Relaxed structures: Na3PaF8

One point defect at a time was put into Na3PaF8: F vacancy; Pa interstitial; He interstitial. The perfect cell has 24 atoms. Its lattice was held, and the atoms relaxed.

A neutral F vacancy in Na3PaF8 (I4/mmm), 24-atom cell, spin-polarized, relaxed in PBEsol:
23
Lattice="-2.7261 -2.7261 -5.4349 -2.7261 -2.7261 5.4349 -5.4523 5.4523 0" pbc="T T T"
F -3.611 -1.411 -4.121
F -6.864 1.841 -4.121
Na -2.825 0.113 -2.646
Na -5.34 2.628 -2.646
F -1.339 -1.339 -1.545
F -4.216 -1.264 -1.32
F -6.716 1.236 -1.32
F -6.768 -1.316 -1.231
F -4.161 1.291 -1.184
F -4.135 -4.135 -1.001
Na -2.664 -2.664 -0.154
Pa -0.104 -0.104 -0.137
Na -8.162 -2.71 0.012
Pa -5.48 -0.028 0.03
F -1.347 -1.347 1.211
F -4.186 -1.373 1.251
F -6.762 -1.31 1.334
F -6.826 1.266 1.251
F -4.183 1.27 1.349
Na -2.763 0.005 2.749
Na -5.448 2.689 2.749
F -4.075 -1.439 4.109
F -6.891 1.377 4.109

A neutral Pa interstitial in Na3PaF8 (I4/mmm), 24-atom cell, spin-polarized, relaxed in PBEsol:
25
Lattice="-2.7261 -2.7261 -5.4349 -2.7261 -2.7261 5.4349 -5.4523 5.4523 0" pbc="T T T"
Pa -2.741 -2.713 -5.294
F -4.555 -1.654 -4.163
F -6.379 1.68 -4.163
Pa -5.467 0.013 -2.864
Na -5.05 -3.198 -2.6
Na -5.884 3.225 -2.6
F -4.358 -1.479 -1.373
F -6.982 -1.088 -1.435
F -3.951 1.115 -1.435
F -6.576 1.506 -1.373
F -1.57 -1.069 -1.121
F -9.364 1.096 -1.121
Na -2.741 -2.713 0
Pa -5.467 0.013 0.108
F -6.531 -1.787 1.211
F -4.402 1.814 1.211
F -4.462 -3.907 1.444
F -3.912 -1.023 1.385
F -7.021 1.05 1.385
F -6.471 3.934 1.444
Na -4.964 -2.36 2.816
Na -5.97 2.387 2.816
F -3.787 -1.185 4.226
F -7.147 1.212 4.226
Na -5.467 0.013 4.876

A neutral He interstitial in Na3PaF8 (I4/mmm), 24-atom cell, relaxed in PBEsol:
25
Lattice="-2.7261 -2.7261 -5.4349 -2.7261 -2.7261 5.4349 -5.4523 5.4523 0" pbc="T T T"
F -3.987 -1.465 -4.174
F -6.918 1.465 -4.174
He -5.452 0 -2.98
Na -2.716 -0.005 -2.712
Na -5.457 2.736 -2.712
F -4.183 -4.183 -1.288
F -1.269 -1.269 -1.288
F -6.732 -1.279 -1.24
F -4.175 -1.277 -1.246
F -6.729 1.277 -1.246
F -4.173 1.279 -1.24
Na -2.726 -2.726 0.005
Pa -5.452 0 0.018
F -4.179 -4.179 1.255
F -6.711 -1.259 1.292
F -4.179 -1.274 1.287
F -1.274 -1.274 1.255
F -6.726 1.274 1.287
F -4.193 1.259 1.292
Na -2.722 -0.01 2.723
Na -5.462 2.731 2.723
F -3.999 -1.453 4.156
F -6.905 1.453 4.156
Pa -2.726 -2.726 5.422
Na -5.452 0 5.408
